Relaxed structures: La8Pt2Se2TeS3

Biaxial strain was applied to La8Pt2Se2TeS3 in the (100) plane. Positive strain is tensile. Indices refer to the conventional cell of the ordered crystal (C2/m). The atoms and the rest of the lattice relaxed, so that the only stress is the imposed one.

La8Pt2Se2TeS3 (C2/m), relaxed in HISS:
{"group": "C2/m", "cell": {"a": 14.985, "b": 8.448, "c": 8.6, "beta": 124.7}, "sites": [["La", "4i", 0.2427, 0, 0.233], ["La", "4i", 0.2492, 0.5, 0.2376], ["La", "8j", 0.0075, 0.2396, 0.2468], ["Pt", "4e", 0.25, 0.25, 0], ["S", "2a", 0, 0, 0], ["S", "4f", 0.25, 0.25, 0.5], ["Se", "2b", 0, 0.5, 0], ["Se", "2c", 0, 0, 0.5], ["Te", "2d", 0, 0.5, 0.5]]}

La8Pt2Se2TeS3 (C2/m), relaxed in HSE06:
{"group": "C2/m", "cell": {"a": 14.947, "b": 8.444, "c": 8.587, "beta": 124.74}, "sites": [["La", "4i", 0.2425, 0.5, 0.2342], ["La", "4i", 0.2492, 0, 0.2391], ["La", "8j", 0.0075, 0.2606, 0.2466], ["Pt", "4e", 0.25, 0.25, 0], ["S", "2b", 0, 0.5, 0], ["S", "4f", 0.25, 0.25, 0.5], ["Se", "2a", 0, 0, 0], ["Se", "2d", 0, 0.5, 0.5], ["Te", "2c", 0, 0, 0.5]]}

La8Pt2Se2TeS3 (C2/m), -0.75% biaxial strain in the (100) plane, relaxed in r2SCAN:
{"group": "C2/m", "cell": {"a": 14.997, "b": 8.406, "c": 8.574, "beta": 124.46}, "sites": [["La", "4i", 0.2425, 0, 0.2331], ["La", "4i", 0.2494, 0.5, 0.2382], ["La", "8j", 0.0069, 0.2395, 0.2461], ["Pt", "4e", 0.25, 0.25, 0], ["S", "2a", 0, 0, 0], ["S", "4f", 0.25, 0.25, 0.5], ["Se", "2b", 0, 0.5, 0], ["Se", "2c", 0, 0, 0.5], ["Te", "2d", 0, 0.5, 0.5]]}

La8Pt2Se2TeS3 (C2/m), -0.75% biaxial strain in the (100) plane, relaxed in PBEsol:
{"group": "C2/m", "cell": {"a": 14.746, "b": 8.296, "c": 8.447, "beta": 124.7}, "sites": [["La", "4i", 0.2418, 0, 0.2379], ["La", "4i", 0.2494, 0.5, 0.2441], ["La", "8j", 0.0071, 0.2393, 0.2464], ["Pt", "4e", 0.25, 0.25, 0], ["S", "2a", 0, 0, 0], ["S", "4f", 0.25, 0.25, 0.5], ["Se", "2b", 0, 0.5, 0], ["Se", "2c", 0, 0, 0.5], ["Te", "2d", 0, 0.5, 0.5]]}

La8Pt2Se2TeS3 (C2/m), -0.75% biaxial strain in the (100) plane, relaxed in HISS:
{"group": "C2/m", "cell": {"a": 14.99, "b": 8.385, "c": 8.536, "beta": 124.41}, "sites": [["La", "4i", 0.243, 0.5, 0.2333], ["La", "4i", 0.2493, 0, 0.2378], ["La", "8j", 0.0082, 0.2605, 0.2475], ["Pt", "4e", 0.25, 0.25, 0], ["S", "2b", 0, 0.5, 0], ["S", "4f", 0.25, 0.25, 0.5], ["Se", "2a", 0, 0, 0], ["Se", "2d", 0, 0.5, 0.5], ["Te", "2c", 0, 0, 0.5]]}

La8Pt2Se2TeS3 (C2/m), -0.75% biaxial strain in the (100) plane, relaxed in HSE06:
{"group": "C2/m", "cell": {"a": 14.953, "b": 8.379, "c": 8.524, "beta": 124.45}, "sites": [["La", "4i", 0.2428, 0, 0.2344], ["La", "4i", 0.2493, 0.5, 0.2392], ["La", "8j", 0.0082, 0.2393, 0.2474], ["Pt", "4e", 0.25, 0.25, 0], ["S", "2a", 0, 0, 0], ["S", "4f", 0.25, 0.25, 0.5], ["Se", "2b", 0, 0.5, 0], ["Se", "2c", 0, 0, 0.5], ["Te", "2d", 0, 0.5, 0.5]]}

La8Pt2Se2TeS3 (C2/m), -1.5% biaxial strain in the (100) plane, relaxed in r2SCAN:
{"group": "C2/m", "cell": {"a": 15.002, "b": 8.343, "c": 8.509, "beta": 124.17}, "sites": [["La", "4i", 0.2428, 0, 0.2333], ["La", "4i", 0.2494, 0.5, 0.2384], ["La", "8j", 0.0077, 0.2394, 0.2469], ["Pt", "4e", 0.25, 0.25, 0], ["S", "2a", 0, 0, 0], ["S", "4f", 0.25, 0.25, 0.5], ["Se", "2b", 0, 0.5, 0], ["Se", "2c", 0, 0, 0.5], ["Te", "2d", 0, 0.5, 0.5]]}

La8Pt2Se2TeS3 (C2/m), -1.5% biaxial strain in the (100) plane, relaxed in PBEsol:
{"group": "C2/m", "cell": {"a": 14.749, "b": 8.234, "c": 8.384, "beta": 124.41}, "sites": [["La", "4i", 0.242, 0, 0.2377], ["La", "4i", 0.2494, 0.5, 0.2438], ["La", "8j", 0.0082, 0.2393, 0.2474], ["Pt", "4e", 0.25, 0.25, 0], ["S", "2a", 0, 0, 0], ["S", "4f", 0.25, 0.25, 0.5], ["Se", "2b", 0, 0.5, 0], ["Se", "2c", 0, 0, 0.5], ["Te", "2d", 0, 0.5, 0.5]]}

La8Pt2Se2TeS3 (C2/m), -1.5% biaxial strain in the (100) plane, relaxed in HISS:
{"group": "C2/m", "cell": {"a": 14.991, "b": 8.321, "c": 8.471, "beta": 124.12}, "sites": [["La", "4i", 0.2432, 0, 0.2337], ["La", "4i", 0.2493, 0.5, 0.2383], ["La", "8j", 0.0087, 0.2394, 0.2481], ["Pt", "4e", 0.25, 0.25, 0], ["S", "2a", 0, 0, 0], ["S", "4f", 0.25, 0.25, 0.5], ["Se", "2b", 0, 0.5, 0], ["Se", "2c", 0, 0, 0.5], ["Te", "2d", 0, 0.5, 0.5]]}

La8Pt2Se2TeS3 (C2/m), -1.5% biaxial strain in the (100) plane, relaxed in HSE06:
{"group": "C2/m", "cell": {"a": 14.956, "b": 8.316, "c": 8.459, "beta": 124.16}, "sites": [["La", "4i", 0.243, 0, 0.2347], ["La", "4i", 0.2493, 0.5, 0.2395], ["La", "8j", 0.0089, 0.2392, 0.2482], ["Pt", "4e", 0.25, 0.25, 0], ["S", "2a", 0, 0, 0], ["S", "4f", 0.25, 0.25, 0.5], ["Se", "2b", 0, 0.5, 0], ["Se", "2c", 0, 0, 0.5], ["Te", "2d", 0, 0.5, 0.5]]}

La8Pt2Se2TeS3 (C2/m), -2.25% biaxial strain in the (100) plane, relaxed in r2SCAN:
{"group": "C2/m", "cell": {"a": 15.007, "b": 8.279, "c": 8.445, "beta": 123.87}, "sites": [["La", "4i", 0.243, 0, 0.2336], ["La", "4i", 0.2494, 0.5, 0.2387], ["La", "8j", 0.0086, 0.2393, 0.2478], ["Pt", "4e", 0.25, 0.25, 0], ["S", "2a", 0, 0, 0], ["S", "4f", 0.25, 0.25, 0.5], ["Se", "2b", 0, 0.5, 0], ["Se", "2c", 0, 0, 0.5], ["Te", "2d", 0, 0.5, 0.5]]}

La8Pt2Se2TeS3 (C2/m), -2.25% biaxial strain in the (100) plane, relaxed in PBEsol:
{"group": "C2/m", "cell": {"a": 14.753, "b": 8.171, "c": 8.32, "beta": 124.13}, "sites": [["La", "4i", 0.2422, 0.5, 0.2377], ["La", "4i", 0.2494, 0, 0.2437], ["La", "8j", 0.0092, 0.2608, 0.2485], ["Pt", "4e", 0.25, 0.25, 0], ["S", "2b", 0, 0.5, 0], ["S", "4f", 0.25, 0.25, 0.5], ["Se", "2a", 0, 0, 0], ["Se", "2d", 0, 0.5, 0.5], ["Te", "2c", 0, 0, 0.5]]}

La8Pt2Se2TeS3 (C2/m), -2.25% biaxial strain in the (100) plane, relaxed in HISS:
{"group": "C2/m", "cell": {"a": 14.991, "b": 8.258, "c": 8.407, "beta": 123.84}, "sites": [["La", "4i", 0.2434, 0, 0.2343], ["La", "4i", 0.2493, 0.5, 0.2388], ["La", "8j", 0.0093, 0.2393, 0.2487], ["Pt", "4e", 0.25, 0.25, 0], ["S", "2a", 0, 0, 0], ["S", "4f", 0.25, 0.25, 0.5], ["Se", "2b", 0, 0.5, 0], ["Se", "2c", 0, 0, 0.5], ["Te", "2d", 0, 0.5, 0.5]]}

La8Pt2Se2TeS3 (C2/m), -2.25% biaxial strain in the (100) plane, relaxed in HSE06:
{"group": "C2/m", "cell": {"a": 14.959, "b": 8.253, "c": 8.395, "beta": 123.88}, "sites": [["La", "4i", 0.2432, 0, 0.235], ["La", "4i", 0.2493, 0.5, 0.2398], ["La", "8j", 0.0096, 0.2392, 0.2489], ["Pt", "4e", 0.25, 0.25, 0], ["S", "2a", 0, 0, 0], ["S", "4f", 0.25, 0.25, 0.5], ["Se", "2b", 0, 0.5, 0], ["Se", "2c", 0, 0, 0.5], ["Te", "2d", 0, 0.5, 0.5]]}

La8Pt2Se2TeS3 (C2/m), -2.25% biaxial strain in the (100) plane, other dimensions held, relaxed in r2SCAN:
{"group": "C2/m", "cell": {"a": 14.882, "b": 8.279, "c": 8.445, "beta": 124.15}, "sites": [["La", "4i", 0.2426, 0, 0.2346], ["La", "4i", 0.2494, 0.5, 0.24], ["La", "8j", 0.0081, 0.2394, 0.2473], ["Pt", "4e", 0.25, 0.25, 0], ["S", "2a", 0, 0, 0], ["S", "4f", 0.25, 0.25, 0.5], ["Se", "2b", 0, 0.5, 0], ["Se", "2c", 0, 0, 0.5], ["Te", "2d", 0, 0.5, 0.5]]}

La8Pt2Se2TeS3 (C2/m), -2.25% biaxial strain in the (100) plane, other dimensions held, relaxed in PBEsol:
{"group": "C2/m", "cell": {"a": 14.632, "b": 8.171, "c": 8.32, "beta": 124.39}, "sites": [["La", "4i", 0.242, 0.5, 0.2386], ["La", "4i", 0.2495, 0, 0.245], ["La", "8j", 0.0084, 0.2607, 0.2477], ["Pt", "4e", 0.25, 0.25, 0], ["S", "2b", 0, 0.5, 0], ["S", "4f", 0.25, 0.25, 0.5], ["Se", "2a", 0, 0, 0], ["Se", "2d", 0, 0.5, 0.5], ["Te", "2c", 0, 0, 0.5]]}

La8Pt2Se2TeS3 (C2/m), -2.25% biaxial strain in the (100) plane, other dimensions held, relaxed in HISS:
{"group": "C2/m", "cell": {"a": 14.875, "b": 8.258, "c": 8.407, "beta": 124.08}, "sites": [["La", "4i", 0.2431, 0, 0.235], ["La", "4i", 0.2493, 0.5, 0.2398], ["La", "8j", 0.0092, 0.2394, 0.2486], ["Pt", "4e", 0.25, 0.25, 0], ["S", "2a", 0, 0, 0], ["S", "4f", 0.25, 0.25, 0.5], ["Se", "2b", 0, 0.5, 0], ["Se", "2c", 0, 0, 0.5], ["Te", "2d", 0, 0.5, 0.5]]}

La8Pt2Se2TeS3 (C2/m), -2.25% biaxial strain in the (100) plane, other dimensions held, relaxed in HSE06:
{"group": "C2/m", "cell": {"a": 14.838, "b": 8.253, "c": 8.395, "beta": 124.13}, "sites": [["La", "4i", 0.2429, 0, 0.2359], ["La", "4i", 0.2493, 0.5, 0.241], ["La", "8j", 0.0093, 0.2393, 0.2486], ["Pt", "4e", 0.25, 0.25, 0], ["S", "2a", 0, 0, 0], ["S", "4f", 0.25, 0.25, 0.5], ["Se", "2b", 0, 0.5, 0], ["Se", "2c", 0, 0, 0.5], ["Te", "2d", 0, 0.5, 0.5]]}
